Relaxed structures: Ga2AlBAs4

Films of Ga2AlBAs4 with (11-20) faces were cut to different thicknesses. Each has the bulk's composition, and bare surfaces. Indices refer to the conventional cell of the ordered crystal (P3m1). The in-plane lattice was held at the bulk's, and all atoms relaxed.

The (11-20) surface of Ga2AlBAs4 (P3m1), 3.8 Å film, relaxed in PBEsol:
16
Lattice="12.8124 0 0 0 6.6398 0 0 0 14.9167" pbc="T T F"
As 5.255 3.406 6.242
As 11.887 3.465 6.151
As 8.613 5.616 6.164
As 2.548 5.259 6.91
Ga 9.679 3.674 7.113
Al 6.418 5.302 7.143
B 3.461 3.477 7.153
Ga 0.186 5.213 7.358
Ga 0.186 1.893 7.558
B 3.461 0.157 7.763
Ga 9.679 0.354 7.803
Al 6.418 1.982 7.774
As 2.548 1.939 8.007
As 5.255 0.086 8.675
As 11.887 0.146 8.766
As 8.613 2.296 8.753

The (11-20) surface of Ga2AlBAs4 (P3m1), 5.8 Å film, relaxed in PBEsol:
24
Lattice="12.8124 0 0 0 6.6398 0 0 0 16.8335" pbc="T T F"
As 12.056 3.157 6.172
As 8.695 5.749 6.155
As 5.18 3.186 6.292
As 2.695 5.506 6.623
Ga 9.777 3.696 6.765
Al 6.401 5.213 6.756
Ga 0.295 5.197 6.879
B 3.414 3.625 7.148
As 5.322 0.013 8.417
As 11.9 0.038 8.417
As 2.54 2.177 8.417
Al 6.13 2.34 8.417
As 8.634 2.273 8.417
Ga 12.791 2.358 8.417
Ga 9.384 6.545 8.417
B 3.224 6.554 8.417
B 3.414 3.625 9.686
Ga 0.295 5.197 9.955
Ga 9.777 3.696 10.069
Al 6.401 5.213 10.077
As 2.695 5.506 10.211
As 5.18 3.186 10.542
As 12.056 3.157 10.662
As 8.695 5.749 10.678

The (11-20) surface of Ga2AlBAs4 (P3m1), 7.7 Å film, relaxed in PBEsol:
32
Lattice="12.8124 0 0 0 6.6398 0 0 0 18.7502" pbc="T T F"
As 12.074 3.206 6.079
As 8.682 5.708 6.111
As 5.187 3.225 6.239
Ga 9.82 3.708 6.787
Al 6.411 5.205 6.842
As 2.661 5.445 6.879
Ga 0.288 5.122 7.063
B 3.463 3.576 7.215
Ga 0.05 2.309 8.246
Al 6.212 2.276 8.24
Ga 9.469 6.603 8.268
As 8.678 2.268 8.373
B 3.24 -0.001 8.546
As 5.339 0.017 8.467
As 11.945 0.05 8.457
As 2.573 2.187 8.458
B 3.24 3.319 10.204
As 5.339 3.336 10.283
As 11.945 3.37 10.293
As 2.573 5.507 10.292
As 8.678 5.588 10.377
Ga 9.469 3.283 10.483
Ga 0.05 5.629 10.504
Al 6.212 5.596 10.51
B 3.463 0.256 11.535
Ga 0.288 1.802 11.687
Al 6.411 1.885 11.908
As 2.661 2.126 11.872
Ga 9.82 0.389 11.963
As 5.187 6.545 12.511
As 8.682 2.389 12.64
As 12.074 6.526 12.671

The (11-20) surface of Ga2AlBAs4 (P3m1), 9.6 Å film, relaxed in PBEsol:
40
Lattice="12.8124 0 0 0 6.6398 0 0 0 20.6669" pbc="T T F"
As 12.097 3.178 6.106
As 8.674 5.7 6.089
As 5.164 3.185 6.276
Ga 9.829 3.708 6.749
Al 6.39 5.191 6.784
As 2.689 5.451 6.903
Ga 0.318 5.116 7.011
B 3.483 3.585 7.296
Ga 9.485 6.602 8.24
As 11.953 0.067 8.342
Ga 0.089 2.31 8.287
Al 6.199 2.274 8.292
As 8.674 2.255 8.309
As 5.334 0.015 8.398
As 2.589 2.192 8.573
B 3.243 6.615 8.597
B 3.213 3.347 10.333
As 5.322 3.303 10.333
Ga 9.57 3.307 10.333
As 12.034 3.34 10.333
Al 6.283 5.535 10.333
Ga 0.074 5.624 10.333
As 2.593 5.58 10.333
As 8.724 5.578 10.333
As 2.589 2.192 12.094
B 3.243 6.615 12.07
As 5.334 0.015 12.269
As 11.953 0.067 12.325
Ga 0.089 2.31 12.38
Al 6.199 2.274 12.375
As 8.674 2.255 12.357
Ga 9.485 6.602 12.426
B 3.483 3.585 13.371
Ga 0.318 5.116 13.655
As 2.689 5.451 13.764
Ga 9.829 3.708 13.918
Al 6.39 5.191 13.883
As 5.164 3.185 14.391
As 12.097 3.178 14.561
As 8.674 5.7 14.578
